Relaxed structures: Mg3PdAu

Films of Mg3PdAu were cut with (001), (010) or (110) faces. Each has the bulk's composition, and bare surfaces. Indices refer to the conventional cell of the ordered crystal (Cmcm). On the tetragonal axes of the simpler crystal in which Pd and Au aren't told apart, (001) is of the type {110}, (010) is of the type {001} and (110) is of the type {112}. The in-plane lattice was held at the bulk's, and all atoms relaxed.

Mg3PdAu (Cmcm), relaxed in PBEsol (VASP):
{"group": "Cmcm", "cell": {"a": 4.675, "b": 15.78, "c": 4.678}, "sites": [["Au", "4c", 0, 0.3469, 0.25], ["Mg", "4c", 0, 0.0604, 0.75], ["Mg", "4c", 0, 0.2495, 0.75], ["Mg", "4c", 0, 0.4374, 0.75], ["Pd", "4c", 0, 0.1502, 0.25]]}

The (001) surface of Mg3PdAu (Cmcm), 9.4 Å film, relaxed in r2SCAN (VASP):
20
Lattice="8.2703 0.0099 0 -1.3292 4.4867 0 0 0 20.0175" pbc="T T F"
Mg 0.288 2.526 6.362
Mg 6.062 4.236 6.439
Mg 3.153 3.374 6.542
Au 5.298 1.569 6.606
Pd 2.277 0.675 6.693
Mg 0.892 0.264 8.848
Mg 6.691 1.982 8.823
Au 1.609 2.917 8.831
Mg 3.795 1.124 8.884
Pd 4.707 3.835 8.85
Mg 3.146 3.372 11.134
Pd 2.234 0.662 11.167
Au 5.332 1.58 11.186
Mg 0.25 2.514 11.195
Mg 6.049 4.232 11.17
Pd 4.664 3.822 13.325
Au 1.644 2.927 13.412
Mg 3.788 1.122 13.476
Mg 0.88 0.261 13.578
Mg 6.653 1.971 13.655

The (001) surface of Mg3PdAu (Cmcm), 9.4 Å film, relaxed in PBEsol (VASP):
20
Lattice="8.2287 0.0002 0 -1.3278 4.4819 0 0 0 20.0175" pbc="T T F"
Mg 0.283 2.521 6.342
Mg 6.033 4.225 6.431
Mg 3.133 3.366 6.518
Au 5.258 1.558 6.613
Pd 2.281 0.676 6.704
Mg 6.655 1.972 8.829
Au 1.601 2.912 8.807
Pd 4.671 3.822 8.825
Mg 0.889 0.263 8.857
Mg 3.778 1.119 8.902
Mg 3.123 3.363 11.115
Pd 2.229 0.66 11.192
Au 5.3 1.57 11.21
Mg 0.246 2.51 11.188
Mg 6.012 4.219 11.16
Pd 4.62 3.806 13.314
Au 1.643 2.924 13.405
Mg 3.768 1.116 13.5
Mg 0.868 0.257 13.586
Mg 6.618 1.961 13.675

The (010) surface of Mg3PdAu (Cmcm), 7.9 Å film, relaxed in r2SCAN (VASP):
10
Lattice="4.6835 0 0 0 4.6795 0 0 0 18.9848" pbc="T T F"
Mg 1.171 0 6.495
Mg 3.513 2.34 6.495
Pd 3.513 0 7.88
Au 1.171 2.34 7.919
Mg 1.171 0 9.492
Mg 3.513 2.34 9.492
Au 3.513 0 11.066
Pd 1.171 2.34 11.105
Mg 1.171 0 12.49
Mg 3.513 2.34 12.49

The (010) surface of Mg3PdAu (Cmcm), 7.9 Å film, relaxed in PBEsol (VASP):
10
Lattice="4.678 0 0 0 4.6745 0 0 0 18.9848" pbc="T T F"
Mg 1.169 0 6.504
Mg 3.508 2.337 6.504
Pd 3.508 0 7.909
Au 1.169 2.337 7.939
Mg 1.169 0 9.492
Mg 3.508 2.337 9.492
Au 3.508 0 11.046
Pd 1.169 2.337 11.076
Mg 1.169 0 12.48
Mg 3.508 2.337 12.48

The (110) surface of Mg3PdAu (Cmcm), 9.0 Å film, relaxed in r2SCAN (VASP):
20
Lattice="4.6835 0 0 0 8.2703 0 0 0 21.403" pbc="T T F"
Mg 3.513 0.523 6.492
Au 1.171 1.883 6.995
Mg 3.513 3.236 7.54
Pd 1.171 4.695 7.949
Mg 3.513 6.054 8.147
Mg 1.171 7.819 8.42
Pd 3.513 0.821 9.164
Mg 1.171 2.488 9.633
Au 3.513 4.074 10.227
Mg 1.171 5.421 10.412
Mg 3.513 7.116 10.991
Au 1.171 0.192 11.176
Mg 3.513 1.778 11.77
Pd 1.171 3.446 12.239
Mg 3.513 4.718 12.983
Mg 1.171 6.483 13.256
Pd 3.513 7.842 13.454
Mg 1.171 1.031 13.863
Au 3.513 2.383 14.408
Mg 1.171 3.743 14.911

The (110) surface of Mg3PdAu (Cmcm), 9.0 Å film, relaxed in PBEsol (VASP):
20
Lattice="4.678 0 0 0 8.2287 0 0 0 21.403" pbc="T T F"
Mg 3.508 0.526 6.484
Au 1.169 1.892 7.005
Mg 3.508 3.229 7.54
Pd 1.169 4.671 7.962
Mg 3.508 6.031 8.132
Mg 1.169 7.783 8.425
Pd 3.508 0.834 9.162
Mg 1.169 2.476 9.641
Au 3.508 4.059 10.226
Mg 1.169 5.398 10.43
Mg 3.508 7.076 10.973
Au 1.169 0.186 11.177
Mg 3.508 1.769 11.762
Pd 1.169 3.411 12.241
Mg 3.508 4.691 12.978
Mg 1.169 6.443 13.271
Pd 3.508 7.803 13.441
Mg 1.169 1.016 13.863
Au 3.508 2.353 14.398
Mg 1.169 3.719 14.919
